Relaxed structures: AgPS3

One point defect at a time was put into AgPS3: P vacancy; S-on-Ag antisite; P interstitial. The perfect cell has 30 atoms. Its lattice was held, and the atoms relaxed.

AgPS3 (C2/m), relaxed in PBEsol (VASP):
{"group": "C2/m", "cell": {"a": 11.118, "b": 6.729, "c": 7.044, "beta": 128.0}, "sites": [["Ag", "4g", 0, 0.2799, 0], ["P", "4i", 0.1558, 0.5, 0.7183], ["S", "4h", 0, 0.268, 0.5], ["S", "4i", 0.1716, 0, 0.3005], ["S", "4i", 0.2072, 0.5, 0.0485]]}

A neutral P vacancy in AgPS3 (C2/m), 30-atom cell, spin-polarized, relaxed in PBEsol (VASP):
29
Lattice="-4.3014 0 5.5785 6.8163 0 5.5072 -5.5588 10.0933 0.0356" pbc="T T T"
S -3.701 6.962 0.282
P -2.982 3.347 1.537
S -2.022 1.799 2.639
S -2.147 4.935 2.653
S -1.99 8.241 2.809
P -1.396 3.385 3.922
P -1.532 9.859 3.89
S 0.6 3.392 3.971
P -6.912 6.852 4.156
S -4.907 6.927 4.306
Ag 1.04 7.888 4.718
Ag -4.485 2.161 4.927
S 4.459 3.428 5.142
S -1.022 6.536 5.329
S -0.776 0.084 5.352
Ag 1.272 1.476 5.724
S -2.414 3.354 5.676
Ag -4.394 4.919 5.667
Ag 1.253 5.194 5.655
S -2.331 9.933 5.773
Ag -4.717 8.518 6.372
S -2.108 0.364 6.856
P -1.567 6.697 7.229
S 1.844 3.321 7.351
S -3.546 6.657 7.624
S -0.649 8.329 8.225
S -1.171 1.433 8.295
S -0.735 5.208 8.493
S 1.779 0.032 9.41

A neutral S-on-Ag antisite in AgPS3 (C2/m), 30-atom cell, spin-polarized, relaxed in PBEsol (VASP):
30
Lattice="-4.3014 0 5.5785 6.8163 0 5.5072 -5.5588 10.0933 0.0356" pbc="T T T"
S -3.55 6.676 0.262
P -2.977 3.488 1.688
S 0.531 0.088 1.845
S -2.172 1.91 2.861
S -2.091 5.032 2.864
S -2.174 8.591 2.861
P 4.378 0.072 3.829
S -5.075 6.536 3.785
S 0.631 3.308 3.992
P -1.33 3.436 4.064
Ag -4.655 8.519 5.143
S -0.755 6.83 5.249
S 4.67 3.437 5.335
S -6.737 10.058 5.299
Ag -4.32 4.847 5.635
Ag 1.187 5.154 5.596
S 1.788 0.552 5.733
Ag -4.35 1.941 5.668
Ag 1.297 8.307 5.728
S 3.728 0.142 5.86
S -2.228 3.428 5.899
P -1.734 6.825 7.021
S -3.733 6.942 7.004
P -1.778 0.033 7.17
S 1.874 3.477 7.358
S -1.115 5.181 8.232
S -0.834 1.6 8.288
S -0.968 8.3 8.336
S 2.054 0.037 9.42
P -0.262 6.66 9.484

A neutral P interstitial in AgPS3 (C2/m), 30-atom cell, spin-polarized, relaxed in PBEsol (VASP):
31
Lattice="-4.3014 0 5.5785 6.8163 0 5.5072 -5.5588 10.0933 0.0356" pbc="T T T"
S -3.703 6.789 0.323
P -1.847 5.052 1.431
S -4.958 10.078 1.621
S -2.191 1.833 2.621
S -2.202 8.478 2.764
S -2.403 5.095 3.459
S 0.569 3.357 3.696
P -1.449 3.327 3.948
P -1.353 10.046 3.926
P -6.878 6.783 4.175
S -4.924 6.612 4.254
S -6.359 9.969 5.273
Ag 1.227 1.348 5.441
Ag 1.163 5.145 5.433
S -0.743 6.791 5.43
Ag 1.205 8.354 5.398
Ag -4.267 1.875 5.46
Ag -4.21 8.56 5.672
S -2.125 9.994 5.799
S -1.997 3.005 5.88
P 3.903 3.207 6.612
S 1.905 3.249 6.925
Ag -3.799 4.372 6.857
P -7.255 10.029 7.098
P -1.526 6.843 7.277
S -3.52 6.856 7.461
S -0.941 1.502 8.294
S -0.774 5.235 8.418
S -0.741 8.394 8.491
S -3.66 10.07 9.251
S 0.377 2.925 10.336
